C6Al2Cl10N2Te4 (P-1)

This crystal was modelled from C6Al2Cl10N2S4 (P-1) by replacing S by Te.

We optimised the atoms and lattice with plane-wave r2SCAN+D3(BJ) in our DFT code, keeping the symmetry. We then ran the hybrid HSE06+D3(BJ) (our DFT code) on the result. For comparison we relaxed it with rVV10 (our DFT code).

Computing times, on virtual CPUs of a shared AMD EPYC server
Method | k-points | One run
r2SCAN+D3(BJ) (our DFT code) | 4×4×2 | 2 min on 2 CPUs
r2SCAN+D3(BJ) (VASP) | 4×4×2 | not given
rVV10 (our DFT code) | 4×4×2 | 88 s on 2 CPUs
r2SCAN+rVV10 (our DFT code) | 4×4×2 | 1.8 min on 2 CPUs
HSE06+D3(BJ) (our DFT code) | 3×3×2 | 2.9 min on 2 CPUs
One run is the wall time to compute the 24-atom cell from scratch, at fixed geometry with those k-points, plus any analysis of its bands, orbitals and charges, which differs between methods. Semilocal runs correct the energies, forces and stresses of HSE06+D3(BJ) (our DFT code) for a coarse k-mesh, and a single run's time leaves them out.

The cell's proportions changed by 54% as it relaxed. Spin-orbit coupling is left out of the properties listed below, though the crystal holds Te. The formation energy's elemental references include diamond-cubic C. The HSE06+D3(BJ) k-mesh is coarse, which can put its gap about 0.05 eV off.

Triclinic, P-1 (No. 2), with a = 6.445 Å, b = 8.514 Å, c = 11.189 Å, α = 81.8°, β = 89.5°, γ = 78.9°
C 2i (0.546, 0.104, 0.3939), 2i (0.665, 0.086, 0.5044), 2i (0.377, 0.013, 0.3943)
N 2i (0.601, 0.200, 0.3002)
Al 2i (0.113, 0.366, 0.7983)
Te 2i (0.448, 0.235, 0.1479), 2i (0.200, 0.030, 0.2373)
Cl 2i (0.141, 0.803, 0.4898), 2i (0.800, 0.457, 0.1020), 2i (0.198, 0.135, 0.9166), 2i (0.224, 0.590, 0.2282), 2i (0.269, 0.353, 0.6317)

Al has 4 Cl at 2.12 to 2.18 Å.

At 0 K, rVV10 finds almost no stiffness against one strain.

Property | r2SCAN+D3(BJ) | HSE06+D3(BJ) | rVV10
Band gap (eV) | 0.55 | 0.83 | 0.38
Formation energy (eV/atom) | −0.568 | n/a | −0.552
Volume per atom (Å³) | 24.84 | n/a | 24.58
Harmonic-mean electron mass (m_e) | n/a | n/a | 1.229
Harmonic-mean hole mass (m_e) | 2.13 | 1.94 | 1.75

In r2SCAN+D3(BJ) the gap is indirect; the valence edge is mainly Te p and C p; the conduction edge is mainly Te p.